Relaxed structures: Ni2In3

The outermost plane of In on both faces of a (0001) film of Ni2In3 was replaced by Al, Si or Ag. The film has 10 atoms in its cell. They relaxed, at the in-plane lattice that an earlier step gave it.

A (0001) film of Ni2In3, about 11 Å thick, relaxed in PBEsol (VASP):
10
Lattice="4.3516 0 0 -2.1758 3.7686 0 0 0 22.0315" pbc="T T F"
In 2.176 1.256 6.543
Ni 0 2.512 7.605
In 0 0 8.322
Ni 2.176 1.256 9.197
In 0 2.512 10.203
In 2.176 1.256 11.828
Ni 0 2.512 12.834
In 0 0 13.71
Ni 2.176 1.256 14.427
In 0 2.512 15.488

A (0001) film of Ni2In3, about 11 Å thick, with Al for the outermost In, relaxed in PBEsol (VASP):
10
Lattice="4.3516 0 0 -2.1758 3.7686 0 0 0 21.9457" pbc="T T F"
Al 2.176 1.256 6.771
Ni 0 2.512 7.541
In 0 0 8.183
Ni 2.176 1.256 9.151
In 0 2.512 10.151
In 2.176 1.256 11.795
Ni 0 2.512 12.795
In 0 0 13.763
Ni 2.176 1.256 14.404
Al 0 2.512 15.175

A (0001) film of Ni2In3, about 11 Å thick, with Si for the outermost In, relaxed in PBEsol (VASP):
10
Lattice="4.3516 0 0 -2.1758 3.7686 0 0 0 21.9457" pbc="T T F"
Si 2.176 1.256 6.882
Ni 0 2.512 7.511
In 0 0 8.194
Ni 2.176 1.256 9.159
In 0 2.512 10.142
In 2.176 1.256 11.803
Ni 0 2.512 12.787
In 0 0 13.751
Ni 2.176 1.256 14.434
Si 0 2.512 15.063

A (0001) film of Ni2In3, about 11 Å thick, with Ag for the outermost In, relaxed in PBEsol (VASP):
10
Lattice="4.3516 0 0 -2.1758 3.7686 0 0 0 21.9457" pbc="T T F"
Ag 2.176 1.256 6.573
Ni 0 2.512 7.717
In 0 0 8.094
Ni 2.176 1.256 9.097
In 0 2.512 10.217
In 2.176 1.256 11.729
Ni 0 2.512 12.848
In 0 0 13.852
Ni 2.176 1.256 14.228
Ag 0 2.512 15.372
